Relaxed structures: TlInP2

The amount of Ge in strained TlInP2 was varied, by putting it in place of one P atom (next to 1 In and 3 Tl) in cells of 36, 16 and 8 atoms. In each cell the atoms and the lattice normal to the strained plane relaxed.

Ge substituting for P (next to 1 In and 3 Tl) in TlInP2 (Cm), under -2% of biaxial strain in the (11-20) plane ({110} on the underlying cubic axes), 5.56% Ge, spin-polarized, relaxed in PBE:
36
Lattice="-6.035 -3.4154 6.5278 6.035 3.4154 6.5278 -9.6589 6.8307 0" pbc="T T T"
Tl -3.568 -0.006 2.192
P -3.621 2.593 2.167
In -1.2 3.415 2.181
P -8.512 5.976 2.175
Tl -6.033 6.804 2.178
In -7.235 -0.001 4.347
P -7.33 2.567 4.335
P -0.008 2.573 4.33
P -2.385 -0.838 4.365
Tl -4.835 3.358 4.356
P -4.839 5.982 4.352
In -9.632 6.834 4.357
In -2.426 6.817 4.362
P -6.117 -0.869 6.528
Tl -10.841 -0.001 6.528
Tl -3.642 -0.031 6.528
P -10.856 2.6 6.528
Ge -3.54 2.618 6.528
P 3.632 2.575 6.528
In -8.432 3.412 6.528
In -1.071 3.436 6.528
P -8.504 5.981 6.528
P -1.249 6.003 6.528
Tl -6.027 6.806 6.528
In -3.612 10.227 6.528
P -2.385 -0.838 8.69
P -7.33 2.567 8.72
P -0.008 2.573 8.725
Tl -4.835 3.358 8.699
P -4.839 5.982 8.703
In -9.632 6.834 8.698
In -2.426 6.817 8.694
Tl -3.568 -0.006 10.863
P -3.621 2.593 10.889
P -8.512 5.976 10.88
Tl -6.033 6.804 10.877

Ge substituting for P (next to 1 In and 3 Tl) in TlInP2 (Cm), under -2% of biaxial strain in the (11-20) plane ({110} on the underlying cubic axes), 12.5% Ge, relaxed in PBE:
16
Lattice="4.827 6.8307 0 -7.243 0 4.3731 7.243 0 4.3731" pbc="T T T"
P 3.61 2.564 2.177
In -1.213 3.4 2.194
P 5.982 5.977 2.199
Tl 1.226 6.785 2.172
In -7.108 0.021 4.373
In -0.003 0 4.373
P -0.057 2.571 4.373
P 7.174 2.575 4.373
Tl -4.828 3.405 4.373
Tl 2.438 3.406 4.373
P 2.397 6.012 4.373
Ge 9.734 6.034 4.373
P 5.982 5.977 6.547
P 3.61 2.564 6.57
In -1.213 3.4 6.552
Tl 1.226 6.785 6.575

Ge substituting for P (next to 1 In and 3 Tl) in TlInP2 (Cm), under -2% of biaxial strain in the (11-20) plane ({110} on the underlying cubic axes), 25% Ge, relaxed in PBE:
8
Lattice="0 0 4.3692 2.4159 -6.8307 0 6.035 3.4154 -2.1846" pbc="T T T"
P 2.419 -4.292 0
Tl 4.877 -3.412 0
Ge 4.877 -0.773 0
P 6.022 -4.267 2.185
In 1.338 -3.418 2.185
P 1.097 -0.857 2.185
Tl 3.539 -0.031 2.185
In 6.013 3.39 2.185
